Relaxed structures: RuAl2

One point defect at a time was put into RuAl2: Al vacancy; Ru vacancy. The perfect cell has 27 atoms. Its lattice was held, and the atoms relaxed.

A neutral Al vacancy in RuAl2 (I4/mmm), 27-atom cell, relaxed in PBE (VASP):
{"group": "I4mm", "cell": {"a": 9.449, "c": 8.469}, "sites": [["Al", "2a", 0, 0, 0.9731], ["Al", "8c", 0.1573, 0.1573, 0.4957], ["Al", "8c", 0.1695, 0.1695, 0.1693], ["Al", "8d", 0, 0.3291, 0.6802], ["Al", "8d", 0, 0.3361, 0.9928], ["Ru", "2a", 0, 0, 0.3135], ["Ru", "8c", 0.1715, 0.1715, 0.8403], ["Ru", "8d", 0, 0.332, 0.3316]]}
